Relaxed structures: SnNb2MoS8

In SnNb2MoS8, one Nb atom in 6 (site 2 of 2) was replaced by Sb, Ta or Bi. All runs used one cell of 36 atoms, in which the atoms and the lattice relaxed.

SnNb2MoS8 (P3m1), spin-polarized, relaxed in rVV10:
{"group": "P3m1", "cell": {"a": 3.406, "c": 24.406}, "sites": [["Mo", "1c", "2/3", "1/3", 0.8745], ["Nb", "1a", 0, 0, 0.6252], ["Nb", "1c", "2/3", "1/3", 0.3754], ["S", "1a", 0, 0, 0.3114], ["S", "1a", 0, 0, 0.4395], ["S", "1a", 0, 0, 0.8123], ["S", "1a", 0, 0, 0.9367], ["S", "1c", "2/3", "1/3", 0.0563], ["S", "1c", "2/3", "1/3", 0.1929], ["S", "1c", "2/3", "1/3", 0.5613], ["S", "1c", "2/3", "1/3", 0.6896], ["Sn", "1a", 0, 0, 0.1248]]}

SnNb2MoS8 (P3m1), spin-polarized, relaxed in r2SCAN+D3(BJ) (doubtful):
{"group": "P3m1", "cell": {"a": 3.358, "c": 24.411}, "sites": [["Mo", "1b", "1/3", "2/3", 0.8741], ["Nb", "1a", 0, 0, 0.6256], ["Nb", "1b", "1/3", "2/3", 0.3762], ["S", "1a", 0, 0, 0.3127], ["S", "1a", 0, 0, 0.4395], ["S", "1a", 0, 0, 0.8128], ["S", "1a", 0, 0, 0.9354], ["S", "1b", "1/3", "2/3", 0.0574], ["S", "1b", "1/3", "2/3", 0.1908], ["S", "1b", "1/3", "2/3", 0.5623], ["S", "1b", "1/3", "2/3", 0.6892], ["Sn", "1a", 0, 0, 0.1242]]}

Sb substituting for Nb (site 2 of 2) in SnNb2MoS8 (P3m1), 1 in 6, spin-polarized, relaxed in rVV10:
{"group": "P31m", "cell": {"a": 5.966, "c": 24.386}, "sites": [["Mo", "3c", 0, 0.6668, 0.8756], ["Nb", "2b", "1/3", "2/3", 0.6251], ["Nb", "3c", 0, 0.6668, 0.3742], ["S", "1a", 0, 0, 0.3108], ["S", "1a", 0, 0, 0.4383], ["S", "1a", 0, 0, 0.8135], ["S", "1a", 0, 0, 0.9375], ["S", "2b", "1/3", "2/3", 0.3107], ["S", "2b", "1/3", "2/3", 0.4378], ["S", "2b", "1/3", "2/3", 0.8139], ["S", "2b", "1/3", "2/3", 0.9375], ["S", "3c", 0, 0.6286, 0.6921], ["S", "3c", 0, 0.6301, 0.5592], ["S", "3c", 0, 0.6666, 0.1925], ["S", "3c", 0, 0.6667, 0.0563], ["Sb", "1a", 0, 0, 0.6265], ["Sn", "1a", 0, 0, 0.1246], ["Sn", "2b", "1/3", "2/3", 0.1246]]}

Sb substituting for Nb (site 2 of 2) in SnNb2MoS8 (P3m1), 1 in 6, spin-polarized, relaxed in r2SCAN+D3(BJ) (doubtful):
{"group": "P31m", "cell": {"a": 5.869, "c": 24.43}, "sites": [["Mo", "3c", 0, 0.6667, 0.8749], ["Nb", "2b", "1/3", "2/3", 0.626], ["Nb", "3c", 0, 0.6668, 0.3751], ["S", "1a", 0, 0, 0.3122], ["S", "1a", 0, 0, 0.4384], ["S", "1a", 0, 0, 0.8138], ["S", "1a", 0, 0, 0.9359], ["S", "2b", "1/3", "2/3", 0.3122], ["S", "2b", "1/3", "2/3", 0.438], ["S", "2b", "1/3", "2/3", 0.814], ["S", "2b", "1/3", "2/3", 0.9359], ["S", "3c", 0, 0.6347, 0.5606], ["S", "3c", 0, 0.635, 0.6913], ["S", "3c", 0, 0.6667, 0.0575], ["S", "3c", 0, 0.6667, 0.1904], ["Sb", "1a", 0, 0, 0.6256], ["Sn", "1a", 0, 0, 0.1241], ["Sn", "2b", "1/3", "2/3", 0.1241]]}

Ta substituting for Nb (site 2 of 2) in SnNb2MoS8 (P3m1), 1 in 6, spin-polarized, relaxed in rVV10:
{"group": "P31m", "cell": {"a": 5.896, "c": 24.429}, "sites": [["Mo", "3c", 0, 0.6667, 0.8747], ["Nb", "2b", "1/3", "2/3", 0.6253], ["Nb", "3c", 0, 0.6667, 0.3753], ["S", "1a", 0, 0, 0.3112], ["S", "1a", 0, 0, 0.4393], ["S", "1a", 0, 0, 0.8125], ["S", "1a", 0, 0, 0.9368], ["S", "2b", "1/3", "2/3", 0.3112], ["S", "2b", "1/3", "2/3", 0.4393], ["S", "2b", "1/3", "2/3", 0.8125], ["S", "2b", "1/3", "2/3", 0.9368], ["S", "3c", 0, 0.6667, 0.1928], ["S", "3c", 0, 0.6667, 0.0563], ["S", "3c", 0, 0.6686, 0.6896], ["S", "3c", 0, 0.6686, 0.5615], ["Sn", "1a", 0, 0, 0.1247], ["Sn", "2b", "1/3", "2/3", 0.1247], ["Ta", "1a", 0, 0, 0.6253]]}

Ta substituting for Nb (site 2 of 2) in SnNb2MoS8 (P3m1), 1 in 6, spin-polarized, relaxed in r2SCAN+D3(BJ) (doubtful):
{"group": "P31m", "cell": {"a": 5.814, "c": 24.413}, "sites": [["Mo", "3c", 0, 0.6667, 0.8742], ["Nb", "2b", "1/3", "2/3", 0.6256], ["Nb", "3c", 0, 0.6667, 0.3761], ["S", "1a", 0, 0, 0.3126], ["S", "1a", 0, 0, 0.4394], ["S", "1a", 0, 0, 0.8129], ["S", "1a", 0, 0, 0.9356], ["S", "2b", "1/3", "2/3", 0.3126], ["S", "2b", "1/3", "2/3", 0.4394], ["S", "2b", "1/3", "2/3", 0.8129], ["S", "2b", "1/3", "2/3", 0.9356], ["S", "3c", 0, 0.6667, 0.0573], ["S", "3c", 0, 0.6667, 0.1908], ["S", "3c", 0, 0.6691, 0.6891], ["S", "3c", 0, 0.6692, 0.5623], ["Sn", "1a", 0, 0, 0.1242], ["Sn", "2b", "1/3", "2/3", 0.1242], ["Ta", "1a", 0, 0, 0.6256]]}

Bi substituting for Nb (site 2 of 2) in SnNb2MoS8 (P3m1), 1 in 6, spin-polarized, relaxed in rVV10:
{"group": "P31m", "cell": {"a": 5.987, "c": 24.38}, "sites": [["Bi", "1a", 0, 0, 0.6258], ["Mo", "3c", 0, 0.6668, 0.8759], ["Nb", "2b", "1/3", "2/3", 0.6256], ["Nb", "3c", 0, 0.6668, 0.3738], ["S", "1a", 0, 0, 0.3106], ["S", "1a", 0, 0, 0.4379], ["S", "1a", 0, 0, 0.8138], ["S", "1a", 0, 0, 0.9376], ["S", "2b", "1/3", "2/3", 0.3105], ["S", "2b", "1/3", "2/3", 0.4372], ["S", "2b", "1/3", "2/3", 0.8144], ["S", "2b", "1/3", "2/3", 0.9378], ["S", "3c", 0, 0.6173, 0.5587], ["S", "3c", 0, 0.6175, 0.693], ["S", "3c", 0, 0.6667, 0.0563], ["S", "3c", 0, 0.6667, 0.1923], ["Sn", "1a", 0, 0, 0.1245], ["Sn", "2b", "1/3", "2/3", 0.1245]]}

Bi substituting for Nb (site 2 of 2) in SnNb2MoS8 (P3m1), 1 in 6, spin-polarized, relaxed in r2SCAN+D3(BJ) (doubtful):
{"group": "P31m", "cell": {"a": 5.895, "c": 24.423}, "sites": [["Bi", "1a", 0, 0, 0.6252], ["Mo", "3c", 0, 0.6668, 0.8751], ["Nb", "2b", "1/3", "2/3", 0.6266], ["Nb", "3c", 0, 0.6668, 0.3747], ["S", "1a", 0, 0, 0.312], ["S", "1a", 0, 0, 0.438], ["S", "1a", 0, 0, 0.814], ["S", "1a", 0, 0, 0.9359], ["S", "2b", "1/3", "2/3", 0.3119], ["S", "2b", "1/3", "2/3", 0.4374], ["S", "2b", "1/3", "2/3", 0.8145], ["S", "2b", "1/3", "2/3", 0.936], ["S", "3c", 0, 0.6181, 0.5603], ["S", "3c", 0, 0.6205, 0.6925], ["S", "3c", 0, 0.6666, 0.0574], ["S", "3c", 0, 0.6667, 0.1902], ["Sn", "1a", 0, 0, 0.1239], ["Sn", "2b", "1/3", "2/3", 0.1239]]}
